Relaxed structures: CdHgSTe

In CdHgSTe, one Te atom in 8 (next to 2 Cd and 2 Hg) was replaced by As or I. All runs used one cell of 32 atoms, in which the atoms and the lattice relaxed.

CdHgSTe (Pmm2), relaxed in PBE (VASP):
{"group": "Pmm2", "cell": {"a": 4.465, "b": 4.474, "c": 12.493}, "sites": [["Cd", "1a", 0, 0, 0.0012], ["Cd", "1d", 0.5, 0.5, 0.2179], ["Hg", "1a", 0, 0, 0.4989], ["Hg", "1d", 0.5, 0.5, 0.7805], ["S", "1b", 0, 0.5, 0.1093], ["S", "1c", 0.5, 0, 0.8942], ["Te", "1b", 0, 0.5, 0.6398], ["Te", "1c", 0.5, 0, 0.3581]]}

As substituting for Te (next to 2 Cd and 2 Hg) in CdHgSTe (Pmm2), 1 in 8, relaxed in PBE (VASP):
{"group": "Fmm2", "cell": {"a": 8.797, "b": 17.713, "c": 25.225}, "sites": [["As", "4a", 0, 0, 0.9486], ["Cd", "8b", 0.25, 0.25, 0.0153], ["Cd", "8c", 0, 0.1238, 0.6238], ["Cd", "8c", 0, 0.1245, 0.1238], ["Cd", "8d", 0.2398, 0, 0.0127], ["Hg", "8b", 0.25, 0.25, 0.2345], ["Hg", "8c", 0, 0.1123, 0.884], ["Hg", "8c", 0, 0.1251, 0.373], ["Hg", "8d", 0.2487, 0, 0.2364], ["S", "4a", 0, 0, 0.1787], ["S", "4a", 0, 0, 0.6785], ["S", "8c", 0, 0.25, 0.1774], ["S", "16e", 0.2498, 0.1244, 0.0689], ["Te", "4a", 0, 0, 0.4436], ["Te", "8c", 0, 0.2498, 0.4442], ["Te", "16e", 0.2414, 0.1258, 0.8063]]}

I substituting for Te (next to 2 Cd and 2 Hg) in CdHgSTe (Pmm2), 1 in 8, relaxed in PBE (VASP):
{"group": "Fmm2", "cell": {"a": 9.037, "b": 17.741, "c": 25.312}, "sites": [["Cd", "8b", 0.25, 0.25, 0.016], ["Cd", "8c", 0, 0.1262, 0.125], ["Cd", "8c", 0, 0.1265, 0.625], ["Cd", "8d", 0.2409, 0, 0.5209], ["Hg", "8b", 0.25, 0.25, 0.2343], ["Hg", "8c", 0, 0.1282, 0.3805], ["Hg", "8c", 0, 0.1415, 0.8611], ["Hg", "8d", 0.2489, 0, 0.7308], ["I", "4a", 0, 0, 0.9497], ["S", "4a", 0, 0, 0.1769], ["S", "4a", 0, 0, 0.6773], ["S", "8c", 0, 0.2498, 0.6792], ["S", "16e", 0.2499, 0.126, 0.5716], ["Te", "4a", 0, 0, 0.4489], ["Te", "8c", 0, 0.2438, 0.9476], ["Te", "16e", 0.2376, 0.1232, 0.3051]]}
